Relaxed structures: CoPt4Ni4

Films of CoPt4Ni4 with (100) faces were cut to different thicknesses. Each has the bulk's composition, and bare surfaces. Indices refer to the conventional cell of the ordered crystal (I4/mmm). The in-plane lattice was held at the bulk's, and all atoms relaxed.

The (100) surface of CoPt4Ni4 (I4/mmm), 4.0 Å film, spin-polarized, relaxed in r2SCAN:
9
Lattice="3.6965 0 0 0 7.9609 0 0 0 15.6216" pbc="T T F"
Pt 0 2.595 6.527
Pt 0 5.366 6.527
Ni 0 0 6.678
Ni 1.848 1.257 7.811
Co 1.848 3.98 7.811
Ni 1.848 6.704 7.811
Ni 0 0 8.944
Pt 0 2.595 9.094
Pt 0 5.366 9.094

The (100) surface of CoPt4Ni4 (I4/mmm), 4.0 Å film, spin-polarized, relaxed in PBEsol:
9
Lattice="3.6537 0 0 0 7.9107 0 0 0 15.6216" pbc="T T F"
Pt 0 2.591 6.535
Pt 0 5.32 6.535
Ni 0 0 6.688
Ni 1.827 1.267 7.811
Co 1.827 3.955 7.811
Ni 1.827 6.644 7.811
Ni 0 0 8.933
Pt 0 2.591 9.087
Pt 0 5.32 9.087

The (100) surface of CoPt4Ni4 (I4/mmm), 7.9 Å film, spin-polarized, relaxed in r2SCAN:
18
Lattice="3.6965 0 0 0 7.9609 0 0 0 19.5757" pbc="T T F"
Pt 0 2.578 6.496
Pt 0 5.383 6.496
Ni 0 0 6.736
Co 1.848 3.98 7.723
Ni 1.848 1.25 7.824
Ni 1.848 6.711 7.824
Ni 0 0 9.104
Pt 0 2.659 9.091
Pt 0 5.302 9.091
Pt 1.848 1.321 10.485
Ni 1.848 3.98 10.471
Pt 1.848 6.64 10.485
Ni 0 2.731 11.751
Ni 0 5.23 11.751
Co 0 0 11.853
Ni 1.848 3.98 12.84
Pt 1.848 1.403 13.08
Pt 1.848 6.558 13.08

The (100) surface of CoPt4Ni4 (I4/mmm), 7.9 Å film, spin-polarized, relaxed in PBEsol:
18
Lattice="3.6537 0 0 0 7.9107 0 0 0 19.5757" pbc="T T F"
Pt 0 2.569 6.515
Pt 0 5.342 6.515
Ni 0 0 6.764
Co 1.827 3.955 7.705
Ni 1.827 1.255 7.835
Ni 1.827 6.656 7.835
Ni 0 0 9.134
Pt 0 2.645 9.098
Pt 0 5.266 9.098
Ni 1.827 3.955 10.441
Pt 1.827 1.31 10.478
Pt 1.827 6.6 10.478
Ni 0 2.7 11.741
Ni 0 5.211 11.741
Co 0 0 11.871
Ni 1.827 3.955 12.812
Pt 1.827 1.387 13.061
Pt 1.827 6.524 13.061

The (100) surface of CoPt4Ni4 (I4/mmm), 11.9 Å film, spin-polarized, relaxed in r2SCAN:
27
Lattice="3.6965 0 0 0 7.9609 0 0 0 23.5298" pbc="T T F"
Pt 0 2.576 6.48
Pt 0 5.384 6.48
Ni 0 0 6.715
Co 1.848 3.98 7.701
Ni 1.848 1.26 7.781
Ni 1.848 6.701 7.781
Ni 0 0 9.078
Pt 0 2.671 9.097
Pt 0 5.29 9.097
Pt 1.848 1.324 10.454
Ni 1.848 3.98 10.495
Pt 1.848 6.637 10.454
Co 0 0 11.765
Ni 0 2.725 11.765
Ni 0 5.236 11.765
Ni 1.848 3.98 13.035
Pt 1.848 1.324 13.075
Pt 1.848 6.637 13.075
Pt 0 2.671 14.433
Pt 0 5.29 14.433
Ni 0 0 14.451
Ni 1.848 1.26 15.749
Ni 1.848 6.701 15.749
Co 1.848 3.98 15.829
Ni 0 0 16.815
Pt 0 2.576 17.05
Pt 0 5.384 17.05

The (100) surface of CoPt4Ni4 (I4/mmm), 11.9 Å film, spin-polarized, relaxed in PBEsol:
27
Lattice="3.6537 0 0 0 7.9107 0 0 0 23.5298" pbc="T T F"
Pt 0 2.567 6.524
Pt 0 5.344 6.524
Ni 0 0 6.753
Co 1.827 3.955 7.689
Ni 1.827 1.265 7.813
Ni 1.827 6.645 7.813
Ni 0 0 9.126
Pt 0 2.654 9.12
Pt 0 5.257 9.12
Pt 1.827 1.316 10.46
Ni 1.827 3.955 10.5
Pt 1.827 6.595 10.46
Co 0 0 11.765
Ni 0 2.692 11.765
Ni 0 5.218 11.765
Ni 1.827 3.955 13.03
Pt 1.827 1.316 13.07
Pt 1.827 6.595 13.07
Ni 0 0 14.404
Pt 0 2.654 14.41
Pt 0 5.257 14.41
Ni 1.827 1.265 15.717
Ni 1.827 6.645 15.717
Co 1.827 3.955 15.841
Ni 0 0 16.776
Pt 0 2.567 17.006
Pt 0 5.344 17.006

The (100) surface of CoPt4Ni4 (I4/mmm), 15.8 Å film, spin-polarized, relaxed in r2SCAN:
36
Lattice="3.6965 0 0 0 7.9609 0 0 0 27.484" pbc="T T F"
Pt 0 2.575 6.46
Pt 0 5.385 6.46
Ni 0 0 6.698
Co 1.848 3.98 7.681
Ni 1.848 1.261 7.766
Ni 1.848 6.7 7.766
Ni 0 0 9.066
Pt 0 2.669 9.075
Pt 0 5.292 9.075
Pt 1.848 1.326 10.445
Pt 1.848 6.635 10.445
Ni 1.848 3.98 10.475
Co 0 0 11.744
Ni 0 2.719 11.73
Ni 0 5.242 11.73
Ni 1.848 3.98 13.009
Pt 1.848 1.315 13.079
Pt 1.848 6.646 13.079
Pt 0 2.665 14.405
Pt 0 5.295 14.405
Ni 0 0 14.475
Co 1.848 3.98 15.74
Ni 1.848 1.261 15.754
Ni 1.848 6.7 15.754
Ni 0 0 17.009
Pt 0 2.654 17.039
Pt 0 5.307 17.039
Pt 1.848 1.312 18.409
Ni 1.848 3.98 18.418
Pt 1.848 6.649 18.409
Ni 0 2.72 19.718
Ni 0 5.241 19.718
Co 0 0 19.803
Ni 1.848 3.98 20.786
Pt 1.848 1.405 21.024
Pt 1.848 6.556 21.024

The (100) surface of CoPt4Ni4 (I4/mmm), 15.8 Å film, spin-polarized, relaxed in PBEsol:
36
Lattice="3.6537 0 0 0 7.9107 0 0 0 27.484" pbc="T T F"
Pt 0 2.567 6.519
Pt 0 5.343 6.519
Ni 0 0 6.752
Co 1.827 3.955 7.68
Ni 1.827 1.265 7.808
Ni 1.827 6.646 7.808
Ni 0 0 9.131
Pt 0 2.653 9.113
Pt 0 5.258 9.113
Pt 1.827 1.317 10.463
Ni 1.827 3.955 10.494
Pt 1.827 6.594 10.463
Co 0 0 11.763
Ni 0 2.688 11.75
Ni 0 5.223 11.75
Ni 1.827 3.955 13.025
Pt 1.827 1.307 13.085
Pt 1.827 6.604 13.085
Pt 0 2.649 14.398
Pt 0 5.262 14.398
Ni 0 0 14.459
Ni 1.827 1.267 15.734
Co 1.827 3.955 15.721
Ni 1.827 6.643 15.734
Ni 0 0 16.99
Pt 0 2.639 17.021
Pt 0 5.272 17.021
Pt 1.827 1.303 18.371
Ni 1.827 3.955 18.353
Pt 1.827 6.608 18.371
Ni 0 2.691 19.676
Ni 0 5.22 19.676
Co 0 0 19.804
Ni 1.827 3.955 20.732
Pt 1.827 1.388 20.965
Pt 1.827 6.523 20.965
